Relaxed structures: MgZn2O3

In MgZn2O3, one Mg atom in 6 (site 2 of 2) was replaced by Cu or Sb. All runs used one cell of 36 atoms, in which the atoms and the lattice relaxed.

Cu substituting for Mg (site 2 of 2) in MgZn2O3 (P3m1), 1 in 6, spin-polarized, relaxed in PBE (Quantum ESPRESSO):
{"group": "P31m", "cell": {"a": 5.706, "c": 15.681}, "sites": [["Cu", "1a", 0, 0, 0.9975], ["Mg", "2b", "1/3", "2/3", 0.001], ["Mg", "3c", 0, 0.3365, 0.8371], ["O", "1a", 0, 0, 0.2055], ["O", "1a", 0, 0, 0.54], ["O", "1a", 0, 0, 0.8736], ["O", "2b", "1/3", "2/3", 0.2036], ["O", "2b", "1/3", "2/3", 0.5407], ["O", "2b", "1/3", "2/3", 0.8738], ["O", "3c", 0, 0.3325, 0.7096], ["O", "3c", 0, 0.3341, 0.3724], ["O", "3c", 0, 0.339, 0.0365], ["Zn", "1a", 0, 0, 0.3335], ["Zn", "1a", 0, 0, 0.668], ["Zn", "2b", "1/3", "2/3", 0.3319], ["Zn", "2b", "1/3", "2/3", 0.6689], ["Zn", "3c", 0, 0.3308, 0.1639], ["Zn", "3c", 0, 0.3339, 0.5006]]}

Sb substituting for Mg (site 2 of 2) in MgZn2O3 (P3m1), 1 in 6, relaxed in PBE (Quantum ESPRESSO):
{"group": "P31m", "cell": {"a": 5.799, "c": 15.786}, "sites": [["Mg", "2b", "1/3", "2/3", 0.9973], ["Mg", "3c", 0, 0.3403, 0.8307], ["O", "1a", 0, 0, 0.1985], ["O", "1a", 0, 0, 0.5376], ["O", "1a", 0, 0, 0.8762], ["O", "2b", "1/3", "2/3", 0.2062], ["O", "2b", "1/3", "2/3", 0.5374], ["O", "2b", "1/3", "2/3", 0.8719], ["O", "3c", 0, 0.3314, 0.3702], ["O", "3c", 0, 0.3325, 0.7066], ["O", "3c", 0, 0.3703, 0.0379], ["Sb", "1a", 0, 0, 0.0134], ["Zn", "1a", 0, 0, 0.3352], ["Zn", "1a", 0, 0, 0.6639], ["Zn", "2b", "1/3", "2/3", 0.3383], ["Zn", "2b", "1/3", "2/3", 0.6638], ["Zn", "3c", 0, 0.3326, 0.4997], ["Zn", "3c", 0, 0.3414, 0.1762]]}
